Relaxed structures: TiTaC2

In TiTaC2, one Ta atom in 7 was replaced by V, Zr or Nb. All runs used one cell of 28 atoms, in which the atoms and the lattice relaxed.

V substituting for Ta in TiTaC2 (R-3m), 1 in 7, relaxed in PBEsol (Quantum ESPRESSO):
{"group": "R-3", "cell": {"a": 8.144, "c": 15.052}, "sites": [["C", "6c", 0, 0, 0.2484], ["C", "18f", 0.0462, 0.233, 0.9163], ["C", "18f", 0.0475, 0.2385, 0.4182], ["Ta", "18f", 0.0492, 0.2408, 0.6668], ["Ti", "3b", 0, 0, 0.5], ["Ti", "18f", 0.0467, 0.2367, 0.166], ["V", "3a", 0, 0, 0]]}

Zr substituting for Ta in TiTaC2 (R-3m), 1 in 7, relaxed in PBEsol (Quantum ESPRESSO):
{"group": "R-3", "cell": {"a": 8.221, "c": 15.149}, "sites": [["C", "6c", 0, 0, 0.2484], ["C", "18f", 0.0473, 0.8097, 0.4181], ["C", "18f", 0.0491, 0.8052, 0.914], ["Ta", "18f", 0.0472, 0.8099, 0.6668], ["Ti", "3b", 0, 0, 0.5], ["Ti", "18f", 0.0495, 0.8109, 0.1666], ["Zr", "3a", 0, 0, 0]]}

Nb substituting for Ta in TiTaC2 (R-3m), 1 in 7, relaxed in PBEsol (Quantum ESPRESSO):
{"group": "R-3", "cell": {"a": 8.189, "c": 15.103}, "sites": [["C", "6c", 0, 0, 0.2485], ["C", "18f", 0.0474, 0.238, 0.4181], ["C", "18f", 0.0478, 0.239, 0.9149], ["Nb", "3a", 0, 0, 0], ["Ta", "18f", 0.0477, 0.2385, 0.6666], ["Ti", "3b", 0, 0, 0.5], ["Ti", "18f", 0.0476, 0.238, 0.1665]]}
